Relaxed structures: Be2Y2SiO7

Films of Be2Y2SiO7 with (100) faces were cut to different thicknesses. Each has the bulk's composition, and bare surfaces. The in-plane lattice was held at the bulk's, and all atoms relaxed.

Be2Y2SiO7 (P-421m), relaxed in HSE06:
{"group": "P-42_1m", "cell": {"a": 7.273, "c": 4.75}, "sites": [["Be", "4e", 0.1368, 0.3632, 0.9594], ["O", "2c", 0, 0.5, 0.8172], ["O", "4e", 0.1414, 0.3586, 0.2914], ["O", "8f", 0.0817, 0.1626, 0.8009], ["Si", "2a", 0, 0, 0], ["Y", "4e", 0.159, 0.659, 0.4926]]}

The (100) surface of Be2Y2SiO7 (P-421m), 3.6 Å film, relaxed in HSE06:
12
Lattice="7.2798 0 0 0 4.7461 0 0 0 15.3686" pbc="T T F"
O 2.942 3.829 6.521
O 6.554 3.405 6.553
Be 6.211 0.098 6.869
Y 1.388 2.507 6.99
O 4.856 0.885 7.086
O 0 0.878 7.684
Si 3.64 4.697 7.684
O 2.424 0.885 8.282
Y 5.892 2.507 8.378
Be 1.069 0.098 8.499
O 0.725 3.405 8.815
O 4.338 3.829 8.848

The (100) surface of Be2Y2SiO7 (P-421m), 3.6 Å film, relaxed in PBEsol:
12
Lattice="7.2652 0 0 0 4.7388 0 0 0 15.3686" pbc="T T F"
O 2.912 3.84 6.519
O 6.533 3.377 6.553
Be 6.189 0.088 6.867
Y 1.381 2.493 6.987
O 4.842 0.908 7.06
O 0 0.862 7.684
Si 3.633 4.705 7.684
O 2.423 0.908 8.308
Y 5.884 2.493 8.381
Be 1.077 0.088 8.502
O 0.732 3.377 8.815
O 4.353 3.84 8.85

The (100) surface of Be2Y2SiO7 (P-421m), 3.6 Å film, relaxed in r2SCAN:
12
Lattice="7.2843 0 0 0 4.7583 0 0 0 15.3686" pbc="T T F"
O 2.94 3.848 6.52
O 6.547 3.408 6.554
Be 6.21 0.096 6.868
Y 1.389 2.508 6.981
O 4.855 0.893 7.078
O 0 0.871 7.684
Si 3.642 4.716 7.684
O 2.43 0.893 8.291
Y 5.895 2.508 8.388
Be 1.075 0.096 8.501
O 0.737 3.408 8.814
O 4.344 3.848 8.849

The (100) surface of Be2Y2SiO7 (P-421m), 3.6 Å film, relaxed in r2SCAN+D3(BJ):
12
Lattice="7.2636 0 0 0 4.7381 0 0 0 15.3686" pbc="T T F"
O 2.926 3.84 6.519
O 6.526 3.385 6.552
Be 6.189 0.092 6.862
Y 1.381 2.493 6.97
O 4.84 0.897 7.069
O 0 0.859 7.684
Si 3.632 4.703 7.684
O 2.424 0.897 8.299
Y 5.882 2.493 8.398
Be 1.075 0.092 8.506
O 0.737 3.385 8.817
O 4.338 3.84 8.85

The (100) surface of Be2Y2SiO7 (P-421m), 7.3 Å film, relaxed in HSE06:
24
Lattice="7.2798 0 0 0 4.7461 0 0 0 19.0012" pbc="T T F"
O 2.874 4.008 6.486
O 6.498 3.367 6.708
Y 1.257 2.657 6.801
Be 6.225 0.071 6.947
O 4.909 0.823 7.294
O 0.106 0.909 7.506
Si 3.577 0.004 7.715
O 2.467 1.044 8.368
Be 0.994 0.294 8.676
Y 6.028 2.335 8.734
O 1.037 3.459 8.774
O 4.065 3.722 8.924
O 0.425 1.024 10.077
O 4.677 1.287 10.227
Y 2.388 2.411 10.267
Be 4.634 4.452 10.325
O 6.107 3.702 10.633
Si 7.217 4.742 11.286
O 3.746 3.837 11.495
O 1.269 3.924 11.707
Be 2.585 4.675 12.055
Y 4.897 2.089 12.201
O 2.858 1.379 12.293
O 6.514 0.738 12.516

The (100) surface of Be2Y2SiO7 (P-421m), 7.3 Å film, relaxed in PBEsol:
24
Lattice="7.2652 0 0 0 4.7388 0 0 0 19.0012" pbc="T T F"
O 2.858 4.012 6.47
O 6.484 3.349 6.712
Y 1.258 2.649 6.806
Be 6.21 0.069 6.947
O 4.9 0.841 7.289
O 0.109 0.907 7.51
Si 3.568 0.007 7.71
O 2.46 1.057 8.375
Be 0.995 0.295 8.684
Y 6.027 2.332 8.737
O 1.033 3.446 8.78
O 4.056 3.704 8.92
O 0.424 1.035 10.081
O 4.665 1.292 10.221
Y 2.394 2.407 10.264
Be 4.627 4.443 10.317
O 6.093 3.682 10.626
Si 7.2 4.731 11.291
O 3.741 3.832 11.491
O 1.268 3.898 11.713
Be 2.578 4.67 12.054
Y 4.891 2.09 12.195
O 2.852 1.39 12.289
O 6.491 0.727 12.532

The (100) surface of Be2Y2SiO7 (P-421m), 7.3 Å film, relaxed in r2SCAN:
24
Lattice="7.2843 0 0 0 4.7583 0 0 0 19.0012" pbc="T T F"
O 2.879 4.02 6.482
O 6.495 3.374 6.702
Y 1.26 2.659 6.788
Be 6.227 0.071 6.941
O 4.911 0.827 7.292
O 0.109 0.906 7.501
Si 3.58 0.005 7.713
O 2.47 1.044 8.369
Be 0.995 0.293 8.674
Y 6.036 2.343 8.735
O 1.035 3.466 8.771
O 4.066 3.732 8.924
O 0.424 1.026 10.077
O 4.677 1.292 10.231
Y 2.394 2.415 10.266
Be 4.638 4.466 10.327
O 6.112 3.714 10.633
Si 7.223 4.754 11.288
O 3.751 3.853 11.5
O 1.269 3.931 11.709
Be 2.585 4.687 12.06
Y 4.902 2.099 12.213
O 2.853 1.384 12.299
O 6.521 0.738 12.52

The (100) surface of Be2Y2SiO7 (P-421m), 7.3 Å film, relaxed in r2SCAN+D3(BJ):
24
Lattice="7.2636 0 0 0 4.7381 0 0 0 19.0012" pbc="T T F"
O 2.871 4.008 6.477
O 6.475 3.355 6.695
Y 1.258 2.642 6.786
Be 6.208 0.071 6.938
O 4.897 0.832 7.289
O 0.108 0.897 7.506
Si 3.571 0.006 7.711
O 2.462 1.043 8.37
Be 0.992 0.29 8.678
Y 6.022 2.335 8.736
O 1.03 3.447 8.771
O 4.056 3.715 8.921
O 0.424 1.023 10.08
O 4.662 1.291 10.23
Y 2.39 2.403 10.265
Be 4.624 4.448 10.323
O 6.094 3.695 10.631
Si 7.202 4.732 11.29
O 3.74 3.841 11.495
O 1.265 3.907 11.712
Be 2.576 4.667 12.063
Y 4.89 2.096 12.215
O 2.843 1.383 12.306
O 6.502 0.731 12.525

The (100) surface of Be2Y2SiO7 (P-421m), 10.9 Å film, relaxed in HSE06:
36
Lattice="7.2798 0 0 0 4.7461 0 0 0 22.6338" pbc="T T F"
O 2.885 3.965 6.446
O 6.534 3.355 6.745
Y 1.272 2.612 6.815
Be 6.25 0.062 6.968
O 4.93 0.843 7.221
O 0.109 0.888 7.583
Si 3.626 4.728 7.639
O 2.506 1.004 8.31
Be 1.044 0.243 8.691
Y 6.036 2.333 8.785
O 1.082 3.409 8.806
O 4.167 3.735 8.846
O 0.564 0.939 10.122
Y 2.486 2.314 10.208
O 4.663 1.345 10.294
Be 4.621 4.514 10.298
O 6.094 3.783 10.696
O 3.64 3.859 11.317
Si 0 4.717 11.317
O 1.186 3.783 11.938
O 2.617 1.345 12.34
Be 2.659 4.514 12.336
Y 4.794 2.314 12.426
O 6.716 0.939 12.511
Y 1.243 2.333 13.849
O 6.197 3.409 13.828
O 3.113 3.735 13.788
Be 6.235 0.243 13.943
O 4.774 1.004 14.324
Si 3.654 4.728 14.995
O 7.171 0.888 15.051
O 2.35 0.843 15.413
Be 1.03 0.062 15.666
Y 6.007 2.612 15.818
O 0.746 3.355 15.889
O 4.395 3.965 16.188

The (100) surface of Be2Y2SiO7 (P-421m), 10.9 Å film, relaxed in PBEsol:
36
Lattice="7.2652 0 0 0 4.7388 0 0 0 22.6338" pbc="T T F"
O 2.87 3.966 6.435
Y 1.272 2.606 6.823
O 6.518 3.336 6.753
Be 6.235 0.059 6.971
O 4.923 0.862 7.222
O 0.113 0.886 7.583
Si 3.618 4.723 7.639
O 2.501 1.016 8.32
Be 1.047 0.244 8.695
Y 6.036 2.326 8.794
O 1.077 3.397 8.814
O 4.159 3.715 8.846
O 0.558 0.953 10.119
Y 2.484 2.311 10.212
O 4.654 1.347 10.296
Be 4.614 4.504 10.291
O 6.079 3.762 10.695
O 3.633 3.852 11.317
Si 0 4.71 11.317
O 1.186 3.762 11.938
O 2.611 1.347 12.337
Be 2.651 4.504 12.343
Y 4.782 2.311 12.421
O 6.708 0.953 12.515
Y 1.229 2.326 13.84
O 6.188 3.397 13.82
O 3.106 3.715 13.787
Be 6.218 0.244 13.938
O 4.765 1.016 14.314
Si 3.647 4.723 14.995
O 7.152 0.886 15.051
O 2.342 0.862 15.411
Be 1.03 0.059 15.663
Y 5.993 2.606 15.811
O 0.747 3.336 15.88
O 4.395 3.966 16.199

The (100) surface of Be2Y2SiO7 (P-421m), 10.9 Å film, relaxed in r2SCAN:
36
Lattice="7.2843 0 0 0 4.7583 0 0 0 22.6338" pbc="T T F"
O 2.89 3.979 6.44
O 6.533 3.362 6.735
Y 1.276 2.614 6.8
Be 6.253 0.062 6.959
O 4.934 0.848 7.218
O 0.113 0.885 7.574
Si 3.631 4.742 7.637
O 2.51 1.005 8.311
Be 1.046 0.242 8.687
Y 6.048 2.34 8.785
O 1.079 3.417 8.8
O 4.169 3.743 8.842
O 0.559 0.943 10.119
Y 2.487 2.323 10.206
O 4.669 1.347 10.293
Be 4.625 4.527 10.296
O 6.099 3.792 10.7
O 3.642 3.875 11.317
Si 0 4.731 11.317
O 1.186 3.792 11.934
O 2.616 1.347 12.341
Be 2.659 4.527 12.338
Y 4.798 2.323 12.428
O 6.725 0.943 12.515
Y 1.237 2.34 13.849
O 6.206 3.417 13.834
O 3.115 3.743 13.792
Be 6.238 0.242 13.947
O 4.774 1.005 14.323
Si 3.654 4.742 14.997
O 7.171 0.885 15.06
O 2.35 0.848 15.416
Be 1.031 0.062 15.674
Y 6.008 2.614 15.834
O 0.751 3.362 15.899
O 4.394 3.979 16.194

The (100) surface of Be2Y2SiO7 (P-421m), 10.9 Å film, relaxed in r2SCAN+D3(BJ):
36
Lattice="7.2636 0 0 0 4.7381 0 0 0 22.6338" pbc="T T F"
O 2.883 3.967 6.441
O 6.513 3.343 6.732
Y 1.275 2.6 6.801
Be 6.235 0.061 6.96
O 4.921 0.852 7.222
O 0.115 0.877 7.578
Si 3.622 4.724 7.641
O 2.503 1.003 8.318
Be 1.044 0.241 8.692
Y 6.037 2.33 8.791
O 1.071 3.4 8.804
O 4.158 3.725 8.846
O 0.554 0.942 10.119
Y 2.479 2.314 10.21
O 4.658 1.343 10.295
Be 4.613 4.507 10.296
O 6.08 3.771 10.703
O 3.632 3.863 11.317
Si 0 4.711 11.317
O 1.183 3.771 11.931
O 2.605 1.343 12.339
Be 2.65 4.507 12.338
Y 4.785 2.314 12.424
O 6.71 0.942 12.515
Y 1.227 2.33 13.843
O 6.192 3.4 13.83
O 3.106 3.725 13.788
Be 6.22 0.241 13.942
O 4.76 1.003 14.316
Si 3.642 4.724 14.992
O 7.149 0.877 15.056
O 2.343 0.852 15.412
Be 1.029 0.061 15.674
Y 5.989 2.6 15.833
O 0.751 3.343 15.902
O 4.381 3.967 16.193
